Relaxed structures: HfC

Biaxial strain was applied to HfC in the (001) plane. Positive strain is tensile. The atoms and the rest of the lattice relaxed, so that the only stress is the imposed one.

HfC (Fm-3m), -1% biaxial strain in the (001) plane, relaxed in PBE (Quantum ESPRESSO):
{"group": "I4/mmm", "cell": {"a": 3.257, "c": 4.671}, "sites": [["C", "2b", 0, 0, 0.5], ["Hf", "2a", 0, 0, 0]]}

HfC (Fm-3m), -2% biaxial strain in the (001) plane, relaxed in PBE (Quantum ESPRESSO):
{"group": "I4/mmm", "cell": {"a": 3.224, "c": 4.691}, "sites": [["C", "2b", 0, 0, 0.5], ["Hf", "2a", 0, 0, 0]]}

HfC (Fm-3m), -3% biaxial strain in the (001) plane, relaxed in PBE (Quantum ESPRESSO):
{"group": "I4/mmm", "cell": {"a": 3.191, "c": 4.712}, "sites": [["C", "2b", 0, 0, 0.5], ["Hf", "2a", 0, 0, 0]]}

HfC (Fm-3m), -3% biaxial strain in the (001) plane, other dimensions held, relaxed in PBE (Quantum ESPRESSO):
{"group": "I4/mmm", "cell": {"a": 3.191, "c": 4.652}, "sites": [["C", "2b", 0, 0, 0.5], ["Hf", "2a", 0, 0, 0]]}
